Monoclinic Cr4Ir2O9F2 from first principles

The starting structure is that of Pb2Ti4O9F2 (C2/m), with Ti replaced by Cr, and Pb replaced by Ir.

Method
VASP relaxed the atoms and the lattice in PBE+U, with PBE PAW potentials (O, F, Cr_pv, Ir), a 520 eV cutoff, Gaussian smearing of 0.05 eV, U = 3.7 eV on Cr d and 7×7×7 k-points along the computed cell's own vectors. r2SCAN was run once at that geometry, with no U, from the same starting spins. Its potential for Cr has the 3p shell in the core. The spins are collinear and spin–orbit coupling is left out, so no moment has an orbital part. An atom's moment is the part within a sphere round it, so the atoms' moments needn't add up to the cell's. In a test, such moments on V to Ni lay typically 0.2 to 0.4 μB from measured ordered moments. In a test, a search of spin orders like the one below ended with antiparallel spins for three in four known antiferromagnets, and with parallel ones for seven in eight ferromagnets.

Computing times, on virtual CPUs of a shared server
Method | k-points | Work | Runs | Total CPU time
PBE+U (VASP) | 7×7×7 | 1 cell of 17 atoms, relaxed | 13 | 45 h
r2SCAN (VASP) | 7×7×7 | 1 cell of 17 atoms, fixed geometry | 1 | 5.3 h
A total includes any relaxation, mostly from another method's geometry, and further runs for band edges, spin states, other properties or references, whose cells and meshes can differ.

A machine-learned potential finds that the relaxed structure, once disturbed, distorts and gains about 107 meV per atom or more. In a metal, r2SCAN tends to overstate moments. The PBE+U formation energy is against the pure elements, each relaxed by the same method but with no U on Cr. It includes the fitted corrections of Wang et al. (2021) that the Materials Project uses: −0.687 eV for each O, −0.462 eV for each F and −1.999 eV for each Cr. In a test on known compounds, such values lay typically 0.05 eV per atom from measured enthalpies, and over 0.18 in one case of ten. It doesn't show whether the crystal is stable against other compounds.

Structure
The crystal is monoclinic (C2/m). Its 17-atom cell in JSON:
{"lattice_angstrom": [[0.0, -3.5716, 0.0], [-7.7324, 1.7858, 0.3068], [0.011, 1.7858, -7.5242]], "species": ["O", "O", "O", "O", "O", "O", "O", "O", "O", "F", "F", "Cr", "Cr", "Cr", "Cr", "Ir", "Ir"], "fractional": [[0.1876, 0.1396, 0.2355], [0.8124, 0.8604, 0.7645], [0.8338, 0.2449, 0.4227], [0.1662, 0.7551, 0.5773], [0.5, 0.0, 0.0], [0.4278, 0.5254, 0.3303], [0.5722, 0.4746, 0.6697], [0.6088, 0.8756, 0.342], [0.3912, 0.1244, 0.658], [0.6641, 0.3627, 0.9654], [0.3359, 0.6373, 0.0346], [0.6479, 0.0614, 0.2343], [0.3521, 0.9386, 0.7657], [0.6233, 0.704, 0.5426], [0.3767, 0.296, 0.4574], [0.1132, 0.4161, 0.8103], [0.8868, 0.5839, 0.1897]]}

Spin moments in μB, in the same order of atoms:
PBE+U: −0.10 −0.10 −0.11 −0.11 −0.14 −0.05 −0.05 −0.20 −0.20 0.07 0.07 1.85 1.85 2.85 2.85 0.82 0.82
r2SCAN: −0.06 −0.06 −0.08 −0.08 −0.13 −0.06 −0.06 −0.14 −0.14 0.06 0.06 1.68 1.68 2.71 2.71 0.80 0.80

Results
Property | Method and value
Net spin moment of the 17-atom cell | PBE+U gives 10.40 μB, r2SCAN gives 10.00 μB
Formation energy | PBE+U gives −1.390 eV/atom
Volume | PBE+U gives 12.22 Å³ per atom

In PBE+U the state given has parallel spins, and no gap or one of under 0.1 eV. Its spins started with sizes of 4 μB on Cr and 1 μB on Ir. The crystal was first relaxed from a start with parallel spins, and two other patterns of signs were then tried at that geometry. The first state is the one given. The nearest other had antiparallel spins that cancel, and lay 20 meV per atom of Cr or Ir above it. An order that wasn't tried may lie lower. The relaxation kept the symmetry of the atoms and their starting spins. Any distortions of under 0.02 Å were then averaged out.